Computed properties of Sr2HfTaO6 (I4/m)

This crystal was modelled from Sr2HfRuO6 (I4/m; itself made from SrRuO3 by substitution) by replacing Ru by Ta.

How was it computed?
PBEsol: plane-wave DFT, gave the structure
SevenNet-0: machine-learned potential, relaxed for itself

Computing times, on virtual CPUs of a shared Intel Xeon (Granite Rapids) server
Method | k-points | One run
PBEsol | 7×7×7 | 26 s on 1 CPU
r2SCAN | 7×7×7 | 52 s on 1 CPU
SevenNet-0 | n/a | under 1 s on 1 CPU
One run is the wall time to compute the 10-atom cell from scratch, at fixed geometry with those k-points, plus any analysis of its bands, orbitals and charges, which differs between methods.

The density of states is a broadened average over interpolated bands, and can be 20% or more from the value at the Fermi level itself.

Where are the atoms?
data_Sr2HfTaO6
_symmetry_space_group_name_H-M 'I4/m'
_symmetry_Int_Tables_number 87
_cell_length_a 5.686
_cell_length_b 5.686
_cell_length_c 8.172
_cell_angle_alpha 90
_cell_angle_beta 90
_cell_angle_gamma 90
loop_
_atom_site_label
_atom_site_fract_x
_atom_site_fract_y
_atom_site_fract_z
O1 0.2901 0.2018 0
O2 0 0 0.2463
Sr1 0 0.5 0.25
Ta1 0 0 0
Hf1 0 0 0.5

What does the calculation predict?
Property | Method and value
Formation energy (eV/atom) | PBEsol gives −3.167, SevenNet-0 gives −3.128
Volume per atom (Å³) | PBEsol gives 13.21, SevenNet-0 gives 13.71
Density of states at E_F (states/eV per atom) | PBEsol gives 0.21
Highest phonon at Γ (cm⁻¹) | PBEsol gives 796, SevenNet-0 gives 670

It has no band gap in PBEsol, and the states at the Fermi level are mainly Ta d and Hf d.

What is known of its stability?
At 0 K, PBEsol finds it unstable, with imaginary vibration at the zone centre (down to 44i cm⁻¹).